Relaxed structures: BaSrTi2O6

One point defect at a time was put into BaSrTi2O6: O vacancy (site 1 of 4); O vacancy (site 4 of 4). The perfect cell has 30 atoms. Its lattice was held, and the atoms relaxed.

A neutral O vacancy (site 4 of 4) in BaSrTi2O6 (P4mm), 30-atom cell, spin-polarized, relaxed in PBE (Quantum ESPRESSO):
{"group": "Cmm2", "cell": {"a": 5.606, "b": 16.819, "c": 8.168}, "sites": [["Ba", "2b", 0, 0.5, 0.7871], ["Ba", "4e", 0, 0.1688, 0.7884], ["O", "2a", 0, 0, 0.2856], ["O", "4c", 0.25, 0.25, 0.0494], ["O", "4c", 0.25, 0.25, 0.521], ["O", "4e", 0, 0.3312, 0.7807], ["O", "4e", 0, 0.3394, 0.2836], ["O", "8f", 0.2462, 0.0818, 0.536], ["O", "8f", 0.2463, 0.0817, 0.0346], ["Sr", "2b", 0, 0.5, 0.2887], ["Sr", "4e", 0, 0.1718, 0.2896], ["Ti", "2a", 0, 0, 0.0563], ["Ti", "2a", 0, 0, 0.5151], ["Ti", "4e", 0, 0.3336, 0.5374], ["Ti", "4e", 0, 0.3338, 0.0468]]}
